Relaxed structures from a DFT study of Ca on Hf's site in HfO2 (Pca21)

They can include metastable forms and reference structures, such as a clean host or a free molecule. Learned potentials proposed many of the starting structures, and made any amorphous part.

A periodic cell (CaHf31O64, charge -2), relaxed in r2SCAN:
96
Lattice="10.4923 0 0 5.2462 -10.0601 0 5.2462 0 -10.1175" pbc="T T T"
Ca 10.623 -8.861 -10.083
Hf 15.913 -3.864 -10.097
Hf 13.282 -1.174 -10.098
O 14.515 -9.874 -8.857
O 11.898 -5.227 -8.86
O 9.27 -4.839 -8.858
O 11.855 -0.214 -8.864
O 19.655 -9.964 -8.774
O 17.143 -5.229 -8.841
O 14.533 -4.855 -8.848
O 6.69 -0.266 -8.769
O 16.451 -7.904 -8.295
O 8.591 -7.221 -8.321
O 13.837 -7.221 -8.32
O 5.941 -2.88 -8.283
O 11.197 -2.872 -8.296
O 8.587 -2.198 -8.298
O 13.826 -2.239 -8.302
O 11.249 -7.86 -8.07
Hf 12.919 -8.899 -7.571
Hf 18.198 -8.919 -7.609
Hf 10.312 -6.208 -7.569
Hf 15.569 -6.214 -7.593
Hf 7.691 -3.862 -7.587
Hf 12.94 -3.881 -7.583
Hf 5.073 -1.162 -7.589
Hf 10.303 -1.181 -7.602
O 9.084 -9.861 -6.289
O 14.334 -9.888 -6.325
O 6.447 -5.224 -6.32
O 11.7 -5.227 -6.309
O 9.069 -4.84 -6.313
O 14.326 -4.849 -6.326
O 6.448 -0.2 -6.279
O 11.712 -0.201 -6.349
O 7.177 -7.89 -5.788
O 15.039 -7.205 -5.788
O 7.166 -2.858 -5.774
O 12.416 -2.867 -5.763
O 4.539 -2.177 -5.767
O 9.794 -2.177 -5.777
O 12.455 -7.929 -5.677
O 9.798 -7.183 -5.738
Hf 15.923 -8.894 -5.075
Hf 5.422 -3.857 -5.053
Hf 10.669 -8.881 -5.041
Hf 8.042 -6.212 -5.043
Hf 13.296 -6.209 -5.043
Hf 10.664 -3.854 -5.043
Hf 8.046 -1.175 -5.045
Hf 13.293 -1.173 -5.049
O 9.295 -9.884 -3.785
O 14.544 -9.865 -3.809
O 6.687 -5.19 -3.802
O 11.911 -5.216 -3.788
O 9.297 -4.842 -3.789
O 14.533 -4.839 -3.803
O 6.673 -0.192 -3.771
O 11.9 -0.171 -3.841
O 5.951 -7.869 -3.286
O 8.593 -7.207 -3.265
O 13.812 -7.198 -3.255
O 8.58 -2.188 -3.27
O 11.187 -7.896 -3.219
O 11.189 -2.851 -3.24
O 5.944 -2.845 -3.248
O 3.321 -2.163 -3.237
Hf 7.679 -8.887 -2.509
Hf 12.952 -8.891 -2.514
Hf 5.068 -6.201 -2.514
Hf 10.32 -6.206 -2.522
Hf 7.697 -3.849 -2.523
Hf 12.934 -3.839 -2.518
Hf 5.077 -1.161 -2.509
Hf 10.329 -1.149 -2.497
O 14.233 -9.988 -1.332
O 9.101 -9.834 -1.26
O 6.445 -5.175 -1.276
O 11.707 -5.219 -1.268
O 9.073 -4.84 -1.269
O 3.828 -4.736 -1.274
O 1.324 -0.305 -1.343
O 6.425 -0.176 -1.257
O 7.245 -7.806 -0.828
O 4.469 -7.044 -0.803
O 12.419 -7.903 -0.7
O 9.834 -7.166 -0.7
O 1.92 -2.884 -0.678
O 7.149 -2.847 -0.725
O 9.791 -2.194 -0.705
O 4.538 -2.14 -0.701
Hf 10.65 -8.885 0.001
Hf 8.037 -6.212 -0.006
Hf 13.308 -6.191 -0.018
Hf 5.399 -3.847 -0.003
Hf 2.761 -1.14 -0.004

A periodic cell (CaHf31O64), relaxed in r2SCAN:
96
Lattice="10.4923 0 0 5.2462 -10.0601 0 5.2462 0 -10.1175" pbc="T T T"
Hf 15.881 -8.884 -10.115
Hf 13.322 -6.074 -10.087
Hf 10.648 -3.852 -10.109
Hf 15.89 -3.805 -10.087
Hf 13.247 -1.168 -10.09
Ca 10.567 -9.058 -9.968
Hf 18.397 -6.135 -10.026
O 14.523 -9.875 -8.868
O 11.88 -5.226 -8.853
O 9.245 -4.839 -8.856
O 11.834 -0.194 -8.868
O 17.118 -5.203 -8.813
O 14.52 -4.855 -8.843
O 6.705 -0.292 -8.752
O 19.61 -10.018 -8.716
O 16.473 -7.851 -8.351
O 8.645 -7.266 -8.428
O 13.821 -7.223 -8.353
O 5.937 -2.88 -8.261
O 11.189 -2.871 -8.317
O 13.822 -2.271 -8.308
O 8.592 -2.191 -8.305
O 11.236 -7.892 -8.032
Hf 12.918 -8.896 -7.553
Hf 18.19 -8.928 -7.607
Hf 10.313 -6.219 -7.557
Hf 15.542 -6.22 -7.561
Hf 12.915 -3.867 -7.55
Hf 7.704 -3.829 -7.554
Hf 10.3 -1.186 -7.598
Hf 5.061 -1.188 -7.548
O 11.712 -0.207 -6.358
O 9.077 -9.86 -6.267
O 14.337 -9.89 -6.332
O 6.436 -5.217 -6.321
O 11.685 -5.238 -6.285
O 9.058 -4.855 -6.31
O 14.306 -4.859 -6.315
O 6.448 -0.202 -6.273
O 7.161 -7.878 -5.849
O 15.021 -7.205 -5.789
O 12.395 -2.868 -5.764
O 7.163 -2.848 -5.767
O 4.519 -2.179 -5.765
O 9.784 -2.187 -5.778
O 9.777 -7.193 -5.743
O 12.46 -7.933 -5.644
Hf 15.914 -8.902 -5.102
Hf 8.037 -6.232 -5.056
Hf 5.416 -3.841 -5.076
Hf 13.283 -1.188 -5.057
Hf 10.665 -8.884 -5.045
Hf 13.28 -6.211 -5.01
Hf 10.655 -3.854 -5.024
Hf 8.043 -1.156 -5.045
O 11.888 -0.187 -3.854
O 9.267 -9.877 -3.773
O 14.541 -9.847 -3.813
O 6.674 -5.181 -3.824
O 11.914 -5.222 -3.751
O 9.278 -4.846 -3.781
O 14.526 -4.788 -3.799
O 6.655 -0.191 -3.772
O 6.016 -7.86 -3.386
O 8.571 -7.212 -3.25
O 5.952 -2.829 -3.272
O 8.598 -2.159 -3.268
O 11.192 -7.875 -3.217
O 13.899 -7.192 -3.196
O 11.205 -2.868 -3.208
O 3.308 -2.171 -3.232
Hf 5.19 -6.142 -2.66
Hf 7.674 -8.954 -2.604
Hf 12.949 -8.883 -2.541
Hf 10.295 -6.203 -2.524
Hf 12.943 -3.863 -2.49
Hf 7.701 -3.806 -2.535
Hf 5.071 -1.169 -2.519
Hf 10.317 -1.145 -2.505
O 14.213 -9.968 -1.324
O 3.841 -5.071 -1.255
O 6.482 -5.067 -1.322
O 9.084 -4.777 -1.25
O 1.328 -0.273 -1.349
O 6.388 -0.143 -1.258
O 9.049 -9.809 -1.244
O 11.646 -5.219 -1.223
O 6.896 -7.62 -0.868
O 5.45 -7.193 -0.88
O 4.503 -2.208 -0.757
O 12.495 -7.859 -0.721
O 9.683 -7.209 -0.731
O 1.951 -2.926 -0.657
O 7.142 -2.809 -0.732
O 9.812 -2.135 -0.687
Hf 2.766 -1.149 0

A periodic cell (CaHf31O64, charge -1, atomic moments summing to 0.8 μB), relaxed in r2SCAN:
96
Lattice="10.4923 0 0 5.2462 -10.0601 0 5.2462 0 -10.1175" pbc="T T T"
Ca 10.626 -8.875 -10.079
Hf 15.899 -8.906 -10.111
Hf 13.288 -6.184 -10.115
Hf 15.911 -3.856 -10.095
Hf 13.284 -1.177 -10.097
O 14.515 -9.874 -8.853
O 11.897 -5.227 -8.855
O 9.271 -4.839 -8.859
O 11.855 -0.215 -8.864
O 19.654 -9.962 -8.771
O 17.145 -5.228 -8.837
O 14.534 -4.857 -8.847
O 6.691 -0.266 -8.769
O 16.455 -7.897 -8.3
O 8.601 -7.227 -8.331
O 13.835 -7.228 -8.323
O 5.944 -2.878 -8.284
O 11.2 -2.872 -8.297
O 8.59 -2.197 -8.3
O 13.831 -2.241 -8.306
O 11.259 -7.849 -8.075
Hf 12.926 -8.914 -7.562
Hf 18.199 -8.929 -7.601
Hf 10.314 -6.192 -7.559
Hf 15.574 -6.207 -7.583
Hf 7.692 -3.856 -7.583
Hf 12.941 -3.876 -7.576
Hf 5.072 -1.164 -7.586
Hf 10.306 -1.185 -7.596
O 9.086 -9.861 -6.286
O 14.337 -9.889 -6.321
O 6.45 -5.221 -6.317
O 11.701 -5.225 -6.306
O 9.068 -4.839 -6.314
O 14.327 -4.85 -6.326
O 6.448 -0.199 -6.281
O 11.712 -0.202 -6.347
O 7.172 -7.888 -5.789
O 15.037 -7.205 -5.786
O 7.164 -2.857 -5.773
O 12.413 -2.867 -5.762
O 4.537 -2.176 -5.769
O 9.791 -2.177 -5.777
O 12.451 -7.927 -5.679
O 9.796 -7.186 -5.744
Hf 15.919 -8.898 -5.074
Hf 5.42 -3.852 -5.055
Hf 10.665 -8.884 -5.04
Hf 8.04 -6.211 -5.046
Hf 13.29 -6.206 -5.045
Hf 10.662 -3.849 -5.042
Hf 8.046 -1.177 -5.043
Hf 13.292 -1.176 -5.049
O 9.293 -9.884 -3.781
O 14.541 -9.863 -3.806
O 6.681 -5.194 -3.8
O 11.908 -5.216 -3.785
O 9.291 -4.84 -3.79
O 14.527 -4.835 -3.805
O 6.668 -0.196 -3.773
O 11.897 -0.174 -3.84
O 5.957 -7.867 -3.278
O 8.596 -7.212 -3.267
O 13.818 -7.2 -3.255
O 8.581 -2.188 -3.268
O 11.188 -7.893 -3.217
O 11.189 -2.851 -3.238
O 5.945 -2.849 -3.248
O 3.322 -2.165 -3.238
Hf 7.688 -8.905 -2.528
Hf 12.953 -8.901 -2.527
Hf 5.071 -6.188 -2.535
Hf 10.324 -6.197 -2.535
Hf 7.697 -3.845 -2.525
Hf 12.932 -3.836 -2.519
Hf 5.076 -1.166 -2.511
Hf 10.327 -1.15 -2.497
O 14.23 -9.982 -1.328
O 9.099 -9.831 -1.255
O 6.441 -5.187 -1.27
O 11.701 -5.221 -1.262
O 9.074 -4.84 -1.268
O 3.831 -4.743 -1.274
O 1.327 -0.301 -1.342
O 6.427 -0.175 -1.258
O 7.252 -7.799 -0.832
O 4.461 -7.063 -0.814
O 12.413 -7.886 -0.709
O 9.823 -7.181 -0.707
O 1.92 -2.884 -0.679
O 7.148 -2.851 -0.726
O 9.791 -2.19 -0.706
O 4.537 -2.139 -0.702
Hf 13.299 -6.171 -0.015
Hf 5.4 -3.84 -0.002
Hf 2.761 -1.146 -0.003

A periodic cell (CaHf63O128, charge -2), relaxed in r2SCAN:
192
Lattice="0 10.0601 10.1175 0 10.0601 -10.1175 -10.4923 10.0601 0" pbc="T T T"
O -6.455 15.274 -8.858
O -1.332 10.162 -8.777
O -3.845 14.915 -8.846
O -9.042 19.858 -8.772
O -1.907 12.908 -8.318
O -7.144 17.924 -8.296
Hf -0.174 8.9 -7.592
Hf -2.787 11.209 -7.605
Hf -5.412 13.918 -7.592
Hf -8.045 16.268 -7.584
O -1.408 10.264 -6.29
O -4.042 14.903 -6.322
O -6.662 15.274 -6.327
O -9.29 19.922 -6.282
O -0.709 7.887 -5.765
O -3.32 12.232 -5.771
O -5.942 12.914 -5.792
O -8.57 17.262 -5.771
O -3.332 17.268 -5.779
O -5.955 17.947 -5.767
O -0.702 12.945 -5.724
O -8.531 22.259 -5.668
Hf -2.442 8.888 -5.052
Hf -5.066 11.238 -5.058
Hf -7.689 13.913 -5.053
Hf -10.319 16.265 -5.056
Hf -5.074 16.268 -5.055
Hf -2.454 13.915 -5.045
Hf -7.704 18.951 -5.049
Hf -10.315 21.304 -5.047
O -1.216 5.223 -3.806
O -3.823 9.879 -3.798
O -6.442 10.236 -3.804
O -1.202 10.254 -3.78
O -9.055 14.925 -3.809
O -3.828 14.912 -3.793
O -6.445 15.286 -3.796
O -1.203 15.277 -3.789
O -9.078 19.933 -3.774
O -3.828 19.933 -3.794
O -6.455 20.315 -3.789
O -9.075 24.968 -3.783
O -7.132 12.909 -3.284
O -1.91 17.925 -3.277
O -1.921 7.902 -3.237
O -4.532 12.236 -3.25
O -1.925 12.926 -3.228
O -9.794 17.272 -3.25
O -4.544 17.27 -3.247
O -7.172 17.955 -3.241
O -9.799 22.292 -3.214
O -7.168 22.994 -3.221
Hf -0.19 3.854 -2.519
Hf -2.805 6.219 -2.535
Hf -5.42 8.897 -2.52
Hf -0.17 8.893 -2.519
Hf -8.055 11.236 -2.512
Hf -2.792 11.234 -2.525
Hf -5.418 13.916 -2.528
Hf -0.175 13.923 -2.519
Hf -8.048 16.266 -2.526
Hf -2.794 16.271 -2.523
Hf -5.426 18.949 -2.523
Hf -8.047 21.303 -2.524
O -1.429 5.335 -1.271
O -4.027 9.876 -1.269
O -6.615 10.284 -1.265
O -1.415 10.26 -1.262
O -9.297 14.948 -1.283
O -4.037 14.904 -1.268
O -6.664 15.283 -1.271
O -1.42 15.276 -1.265
O -9.291 19.944 -1.262
O -4.09 19.945 -1.263
O -1.515 20.193 -1.333
O -6.683 20.307 -1.264
O -9.289 24.955 -1.258
O -0.789 3.011 -0.808
O -8.49 12.316 -0.831
O -3.347 7.226 -0.723
O -5.962 7.892 -0.729
O -0.697 7.922 -0.697
O -3.317 12.228 -0.715
O -0.705 12.922 -0.711
O -5.901 12.951 -0.705
O -8.585 17.281 -0.722
O -3.34 17.26 -0.725
O -5.96 17.945 -0.714
O -0.698 17.93 -0.706
O -8.574 22.294 -0.707
O -3.342 22.291 -0.717
O -5.955 22.983 -0.718
O -8.555 27.281 -0.672
Hf -2.435 3.872 -0.016
Hf -5.08 6.217 0.008
Hf -7.722 8.917 -0.004
Hf -2.452 8.893 0.003
Hf -5.077 11.239 0.001
Ca -10.362 11.263 0.031
Hf -7.7 13.911 -0.004
Hf -2.453 13.916 0.002
Hf -10.336 16.268 -0.003
Hf -5.075 16.261 0.002
Hf -7.706 18.949 0.004
Hf -2.46 18.944 0.021
Hf -10.324 21.297 0.003
Hf -5.085 21.297 0.005
Hf -7.696 23.983 0.003
Hf -10.318 26.325 0.022
O -1.224 5.233 1.263
O -3.831 9.876 1.262
O -6.449 10.242 1.259
O -1.21 10.253 1.263
O -9.087 14.903 1.258
O -3.836 14.896 1.26
O -6.452 15.293 1.273
O -1.207 15.251 1.26
O -9.086 19.932 1.257
O -3.885 19.912 1.259
O -6.474 20.313 1.264
O -9.073 24.948 1.271
O -4.538 7.213 1.809
O -1.924 7.891 1.811
O -4.54 12.232 1.82
O -7.15 12.908 1.798
O -1.922 12.909 1.809
O -9.79 17.263 1.817
O -4.549 17.257 1.815
O -7.174 17.948 1.813
O -1.907 17.879 1.808
O -9.789 22.29 1.809
O -4.537 22.29 1.811
O -7.159 22.974 1.805
O -9.798 27.298 1.836
O -9.739 12.262 2.056
Hf -2.801 6.202 2.531
Hf -5.431 8.887 2.533
Hf -0.177 8.886 2.527
Hf -8.065 11.227 2.549
Hf -2.802 11.232 2.535
Hf -5.432 13.911 2.529
Hf -0.172 13.913 2.534
Hf -2.801 16.25 2.537
Hf -8.05 16.257 2.533
Hf -5.428 18.946 2.526
Hf -8.044 21.294 2.526
Hf -0.183 3.856 2.555
O -1.427 5.228 3.806
O -4.042 9.872 3.794
O -6.658 10.24 3.802
O -1.419 10.242 3.785
O -9.284 14.907 3.807
O -4.051 14.898 3.795
O -6.668 15.277 3.795
O -1.418 15.274 3.788
O -9.286 19.936 3.772
O -4.035 19.927 3.79
O -6.662 20.309 3.79
O -9.293 24.961 3.794
O -0.701 7.885 4.331
O -3.334 12.231 4.337
O -5.95 12.92 4.345
O -0.713 12.914 4.325
O -8.576 17.268 4.344
O -3.328 17.261 4.347
O -5.953 17.945 4.335
O -8.572 22.302 4.318
Hf -2.443 8.884 5.067
Hf -5.077 11.232 5.06
Hf -7.696 13.918 5.08
Hf -2.454 13.914 5.059
Hf -10.319 16.273 5.078
Hf -5.079 16.266 5.06
Hf -7.699 18.953 5.065
Hf -10.317 21.293 5.055
O -1.2 10.251 6.306
O -3.835 14.906 6.32
O -6.45 15.282 6.326
O -9.084 19.953 6.278
O -1.935 12.909 6.832
O -9.786 22.312 6.835
O -4.557 12.236 6.864
O -9.787 17.266 6.884
O -4.551 17.276 6.861
O -7.169 17.95 6.87
Hf -0.165 8.91 7.621
Hf -2.798 11.23 7.6
Hf -5.416 13.92 7.595
Hf -8.048 16.278 7.611
O -4.041 14.916 8.85
O -9.159 19.812 8.778
O -6.659 15.279 8.851

A periodic cell (CaHf63O128), relaxed in r2SCAN:
192
Lattice="0 10.0601 10.1175 0 10.0601 -10.1175 -10.4923 10.0601 0" pbc="T T T"
O -3.862 14.94 -8.816
O -6.448 15.275 -8.85
O -9.029 19.838 -8.752
O -1.367 10.107 -8.717
O -1.846 12.868 -8.415
O -7.13 17.914 -8.323
Hf -0.176 8.862 -7.55
Hf -2.787 11.201 -7.59
Hf -5.429 13.92 -7.572
Hf -8.037 16.268 -7.589
O -1.416 10.268 -6.263
O -4.05 14.919 -6.315
O -6.667 15.272 -6.32
O -9.292 19.932 -6.274
O -0.72 7.894 -5.759
O -3.334 12.248 -5.792
O -5.949 12.913 -5.789
O -8.568 17.28 -5.785
O -3.333 17.278 -5.765
O -5.958 17.952 -5.772
O -0.718 12.944 -5.745
O -8.531 22.269 -5.663
Hf -5.062 11.241 -5.061
Hf -7.691 13.897 -5.07
Hf -10.308 16.29 -5.088
Hf -2.454 8.888 -5.032
Hf -2.463 13.922 -5.042
Hf -5.083 16.279 -5.046
Hf -7.703 18.973 -5.05
Hf -10.322 21.309 -5.042
O -1.202 5.278 -3.806
O -3.841 9.885 -3.794
O -6.468 10.252 -3.809
O -1.209 10.254 -3.766
O -9.055 14.937 -3.833
O -3.842 14.912 -3.788
O -6.458 15.287 -3.79
O -1.213 15.277 -3.789
O -9.079 19.946 -3.774
O -3.823 19.936 -3.796
O -6.446 20.342 -3.793
O -9.076 24.975 -3.785
O -4.544 12.242 -3.255
O -7.154 12.91 -3.274
O -9.771 17.291 -3.278
O -1.909 17.929 -3.273
O -1.928 7.891 -3.228
O -1.935 12.923 -3.236
O -4.549 17.277 -3.24
O -7.154 18 -3.241
O -9.801 22.304 -3.216
O -7.156 23.004 -3.214
Hf -0.05 3.921 -2.668
Hf -8.06 11.171 -2.615
Hf -2.778 6.195 -2.497
Hf -5.421 8.892 -2.533
Hf -0.172 8.894 -2.526
Hf -2.801 11.241 -2.513
Hf -5.435 13.918 -2.534
Hf -0.182 13.925 -2.515
Hf -8.024 16.322 -2.536
Hf -2.8 16.267 -2.532
Hf -5.411 18.977 -2.522
Hf -8.049 21.313 -2.526
O -1.4 4.991 -1.259
O -4.05 9.869 -1.263
O -1.431 10.24 -1.253
O -6.662 10.323 -1.267
O -4.05 14.889 -1.258
O -9.243 15.067 -1.334
O -6.628 15.339 -1.264
O -1.429 15.285 -1.262
O -9.303 19.951 -1.263
O -4.071 19.985 -1.264
O -1.511 20.198 -1.318
O -6.674 20.331 -1.268
O -9.297 24.963 -1.26
O -8.841 12.519 -0.872
O -10.282 12.943 -0.879
O -3.313 7.18 -0.694
O -0.734 7.838 -0.75
O -5.954 7.922 -0.738
O -3.372 12.247 -0.722
O -6.069 12.909 -0.734
O -0.729 12.913 -0.722
O -8.571 17.323 -0.714
O -3.336 17.261 -0.735
O -0.69 17.948 -0.694
O -5.94 17.979 -0.705
O -8.57 22.302 -0.706
O -3.186 22.326 -0.727
O -5.913 22.993 -0.713
O -8.564 27.301 -0.683
Hf -5.115 6.254 0.016
Hf -7.723 8.919 -0.004
Hf -2.464 8.893 0.007
Hf -5.096 11.239 0.003
Hf -2.46 13.921 0.006
Hf -7.65 14.057 0.031
Hf -10.314 16.27 0.007
Hf -5.055 16.293 -0.003
Hf -2.47 18.93 0.029
Hf -7.694 18.977 0
Hf -10.327 21.304 0.001
Hf -5.067 21.305 0.006
Hf -7.693 23.985 0.002
Hf -10.323 26.322 0.024
Hf -2.578 3.937 0.098
Ca -10.416 11.077 0.148
O -9.082 19.938 1.249
O -1.243 5.24 1.258
O -3.838 9.886 1.256
O -6.455 10.247 1.26
O -1.21 10.246 1.255
O -9.091 14.919 1.258
O -3.847 14.898 1.271
O -1.206 15.24 1.26
O -6.464 15.315 1.268
O -3.886 19.925 1.263
O -6.451 20.337 1.255
O -9.066 24.949 1.263
O -4.532 7.228 1.812
O -1.92 7.906 1.812
O -4.551 12.239 1.816
O -7.161 12.928 1.768
O -1.923 12.905 1.807
O -9.79 17.269 1.804
O -4.545 17.264 1.813
O -1.904 17.845 1.803
O -7.174 17.972 1.83
O -9.789 22.29 1.805
O -4.489 22.339 1.774
O -7.147 22.977 1.802
O -9.798 27.285 1.847
O -9.739 12.249 2.065
Hf -5.435 8.897 2.537
Hf -0.171 8.895 2.522
Hf -2.803 11.236 2.531
Hf -5.429 13.915 2.545
Hf -0.168 13.913 2.529
Hf -2.803 16.238 2.547
Hf -5.42 18.951 2.522
Hf -8.037 21.294 2.51
Hf -0.175 3.853 2.559
Hf -2.793 6.247 2.566
Hf -8.06 11.244 2.567
Hf -8.05 16.286 2.555
O -1.431 5.224 3.804
O -4.037 9.881 3.792
O -6.652 10.247 3.803
O -1.411 10.25 3.778
O -9.286 14.912 3.804
O -4.047 14.889 3.821
O -6.664 15.283 3.794
O -1.417 15.269 3.794
O -9.271 19.926 3.759
O -4.031 19.935 3.79
O -6.65 20.31 3.782
O -9.288 24.964 3.786
O -0.704 7.884 4.323
O -3.315 12.237 4.349
O -5.95 12.92 4.338
O -0.704 12.927 4.337
O -8.581 17.265 4.343
O -5.942 17.945 4.343
O -8.565 22.296 4.285
O -3.328 17.263 4.351
Hf -7.685 18.939 5.035
Hf -10.315 21.287 5.016
Hf -2.436 8.895 5.068
Hf -5.066 11.24 5.063
Hf -7.693 13.926 5.086
Hf -2.44 13.913 5.081
Hf -10.33 16.27 5.081
Hf -5.062 16.268 5.075
O -1.187 10.255 6.307
O -6.44 15.287 6.329
O -9.079 19.934 6.254
O -3.806 14.909 6.354
O -9.718 22.319 6.736
O -4.514 12.258 6.867
O -1.83 12.918 6.887
O -9.789 17.269 6.882
O -4.522 17.267 6.89
O -7.16 17.953 6.861
Hf -0.173 8.899 7.624
Hf -2.766 11.236 7.576
Hf -5.412 13.927 7.598
Hf -8.053 16.28 7.609
O -9.161 19.87 8.765
O -4.072 14.934 8.888
O -6.67 15.291 8.858

A periodic cell (CaHf31O64), relaxed in HSE06:
96
Lattice="10.4923 0 0 5.2462 -10.0601 0 5.2462 0 -10.1175" pbc="T T T"
Hf 13.317 -6.078 -10.089
Hf 10.645 -3.853 -10.111
Hf 15.888 -3.806 -10.088
Hf 13.25 -1.165 -10.095
Ca 10.568 -9.061 -9.967
Hf 18.394 -6.135 -10.027
O 14.514 -9.871 -8.868
O 11.873 -5.226 -8.852
O 9.24 -4.84 -8.854
O 11.83 -0.195 -8.868
O 17.11 -5.206 -8.813
O 14.512 -4.852 -8.841
O 6.694 -0.292 -8.755
O 19.613 -10.01 -8.726
O 8.649 -7.263 -8.431
O 13.82 -7.218 -8.355
O 16.474 -7.855 -8.35
O 5.935 -2.888 -8.259
O 11.188 -2.876 -8.314
O 13.822 -2.261 -8.31
O 8.591 -2.185 -8.305
O 11.235 -7.901 -8.044
Hf 12.922 -8.897 -7.556
Hf 18.192 -8.925 -7.61
Hf 10.319 -6.222 -7.562
Hf 15.543 -6.219 -7.561
Hf 12.92 -3.866 -7.553
Hf 7.705 -3.83 -7.556
Hf 5.065 -1.186 -7.555
Hf 10.303 -1.183 -7.599
O 11.723 -0.208 -6.355
O 9.087 -9.858 -6.272
O 14.346 -9.889 -6.332
O 6.446 -5.219 -6.321
O 11.695 -5.24 -6.285
O 9.068 -4.853 -6.31
O 14.314 -4.857 -6.313
O 6.456 -0.204 -6.276
O 7.162 -7.881 -5.847
O 15.021 -7.199 -5.786
O 7.166 -2.853 -5.764
O 12.396 -2.874 -5.762
O 4.52 -2.172 -5.764
O 9.786 -2.182 -5.776
O 9.778 -7.188 -5.744
O 12.461 -7.939 -5.649
Hf 15.91 -8.901 -5.105
Hf 8.034 -6.228 -5.057
Hf 5.413 -3.841 -5.079
Hf 13.281 -1.187 -5.059
Hf 10.665 -8.885 -5.046
Hf 13.277 -6.211 -5.012
Hf 10.653 -3.855 -5.025
Hf 8.043 -1.155 -5.047
O 9.256 -9.874 -3.775
O 14.532 -9.845 -3.813
O 6.665 -5.182 -3.823
O 11.905 -5.223 -3.752
O 9.268 -4.843 -3.78
O 14.518 -4.79 -3.797
O 6.643 -0.194 -3.775
O 11.878 -0.188 -3.85
O 6.013 -7.864 -3.384
O 5.95 -2.836 -3.27
O 8.596 -2.15 -3.264
O 11.188 -7.881 -3.216
O 8.566 -7.206 -3.247
O 13.895 -7.186 -3.191
O 11.203 -2.873 -3.205
O 3.306 -2.167 -3.232
Hf 5.187 -6.146 -2.654
Hf 7.672 -8.951 -2.599
Hf 12.951 -8.885 -2.543
Hf 10.296 -6.203 -2.525
Hf 12.944 -3.864 -2.489
Hf 7.704 -3.805 -2.536
Hf 5.069 -1.169 -2.521
Hf 10.319 -1.143 -2.504
O 14.225 -9.96 -1.321
O 6.49 -5.076 -1.319
O 9.091 -4.779 -1.25
O 1.33 -0.265 -1.342
O 6.402 -0.146 -1.259
O 9.059 -9.81 -1.246
O 11.653 -5.219 -1.225
O 3.849 -5.066 -1.25
O 6.872 -7.623 -0.86
O 5.471 -7.207 -0.87
O 4.505 -2.201 -0.755
O 12.495 -7.865 -0.718
O 9.685 -7.207 -0.732
O 1.953 -2.931 -0.653
O 7.142 -2.817 -0.731
O 9.811 -2.132 -0.688
Hf 10.636 -8.882 0.001
Hf 2.764 -1.15 0

A periodic cell (CaHf31O64, charge -2), relaxed in HSE06:
96
Lattice="10.4923 0 0 5.2462 -10.0601 0 5.2462 0 -10.1175" pbc="T T T"
Ca 10.623 -8.86 -10.081
Hf 15.912 -3.864 -10.1
Hf 13.283 -1.171 -10.103
O 14.506 -9.871 -8.857
O 11.89 -5.231 -8.859
O 9.263 -4.836 -8.857
O 11.85 -0.216 -8.865
O 19.658 -9.95 -8.785
O 17.137 -5.231 -8.842
O 14.523 -4.851 -8.848
O 6.679 -0.264 -8.776
O 16.448 -7.908 -8.293
O 8.588 -7.214 -8.318
O 13.834 -7.217 -8.318
O 5.937 -2.883 -8.283
O 11.194 -2.876 -8.293
O 8.583 -2.192 -8.297
O 13.826 -2.231 -8.305
O 11.241 -7.87 -8.078
Hf 12.919 -8.899 -7.574
Hf 18.199 -8.917 -7.611
Hf 10.314 -6.21 -7.571
Hf 15.568 -6.213 -7.595
Hf 7.691 -3.862 -7.589
Hf 12.941 -3.879 -7.584
Hf 5.073 -1.159 -7.595
Hf 10.304 -1.179 -7.603
O 9.093 -9.857 -6.293
O 14.342 -9.885 -6.325
O 6.455 -5.226 -6.319
O 11.707 -5.23 -6.309
O 9.075 -4.837 -6.314
O 14.333 -4.846 -6.325
O 6.456 -0.204 -6.282
O 11.721 -0.204 -6.348
O 7.179 -7.894 -5.787
O 15.041 -7.199 -5.786
O 7.169 -2.863 -5.773
O 12.419 -2.872 -5.761
O 4.542 -2.171 -5.769
O 9.796 -2.173 -5.776
O 12.458 -7.935 -5.678
O 9.801 -7.177 -5.736
Hf 15.922 -8.895 -5.076
Hf 5.421 -3.857 -5.055
Hf 13.293 -1.171 -5.051
Hf 10.669 -8.881 -5.044
Hf 8.041 -6.212 -5.045
Hf 13.295 -6.209 -5.045
Hf 10.663 -3.854 -5.046
Hf 8.047 -1.174 -5.047
O 9.287 -9.88 -3.785
O 14.535 -9.862 -3.809
O 6.677 -5.194 -3.8
O 11.903 -5.219 -3.788
O 9.288 -4.839 -3.789
O 14.525 -4.838 -3.799
O 6.665 -0.195 -3.773
O 11.893 -0.174 -3.837
O 5.95 -7.874 -3.285
O 8.59 -7.203 -3.262
O 13.809 -7.194 -3.254
O 8.579 -2.183 -3.269
O 11.185 -7.9 -3.217
O 5.942 -2.85 -3.248
O 11.186 -2.856 -3.239
O 3.319 -2.159 -3.237
Hf 7.677 -8.887 -2.508
Hf 12.952 -8.892 -2.515
Hf 5.068 -6.207 -2.51
Hf 10.321 -6.205 -2.523
Hf 7.697 -3.849 -2.524
Hf 12.935 -3.84 -2.52
Hf 5.077 -1.161 -2.511
Hf 10.328 -1.147 -2.498
O 14.245 -9.977 -1.327
O 9.108 -9.832 -1.259
O 6.453 -5.181 -1.274
O 11.716 -5.223 -1.267
O 9.08 -4.838 -1.267
O 3.837 -4.737 -1.273
O 1.323 -0.298 -1.335
O 6.434 -0.179 -1.257
O 7.237 -7.818 -0.818
O 4.478 -7.058 -0.791
O 12.422 -7.909 -0.698
O 9.835 -7.161 -0.698
O 1.923 -2.889 -0.678
O 7.151 -2.852 -0.724
O 9.793 -2.189 -0.706
O 4.542 -2.135 -0.699
Hf 10.65 -8.885 0
Hf 8.034 -6.214 -0.007
Hf 13.31 -6.195 -0.018
Hf 5.4 -3.848 -0.003
Hf 2.761 -1.141 -0.005
